Orthorhombic CoNiAl2 from first principles

The starting structure is that of Al (Fm-3m), with 1/4 of the Al replaced by Co and 1/4 of the Al replaced by Ni in one ordered arrangement.

How was it computed?
We optimised the atoms and lattice with plane-wave PBE in GPAW, keeping the symmetry. For comparison we relaxed it with the machine-learned potential PET-OMat-S.

Computing times, on virtual CPUs of a shared server
Method | k-points | One run
PBE (GPAW) | 15×11×8 | 85 s on 8 CPUs
PET-OMat-S | n/a | under 1 s on 1 CPU
One run is the wall time to compute the 4-atom cell from scratch, at fixed geometry with those k-points, plus any analysis of its bands, orbitals and charges, which differs between methods.

The density of states is a broadened average over interpolated bands, and can be 20% or more from the value at the Fermi level itself. The properties listed below are for a state with no moment on Co or Ni. The Fermi velocity is from interpolated bands, which at times puts it 10 to 20% too low.

Where are the atoms?
{"space_group": "Pmm2 (No. 25)", "abc_angstrom": [2.694, 3.66, 5.054], "angles": [90, 90, 90], "sites": [["Al", "1d", 0.5, 0.5, 0.7881], ["Al", "1a", 0, 0, 0.4669], ["Co", "1a", 0, 0, 0.9722], ["Ni", "1d", 0.5, 0.5, 0.2729]]}

What does the calculation predict?
Formation energy (eV/atom): PBE gives −0.353, PET-OMat-S gives −0.360
Volume per atom (Å³): PBE gives 12.46, PET-OMat-S gives 12.40
Bulk modulus (GPa): PET-OMat-S gives 143
Density of states at E_F (states/eV per atom): PBE gives 0.63
Mean Fermi velocity (10⁵ m/s): PBE gives 3.0

It has no band gap in PBE, and the states at the Fermi level are mainly Co d and Ni d. The force field EAM has no result, as it relaxes the parent to another structure.

What has been measured?
A sample of this composition has been made, with a cell that fits Pm-3m (Muralikrishna et al., 2020).

What is known of its stability?
At 0 K, PET-OMat-S finds no imaginary vibration in a supercell of 64 atoms.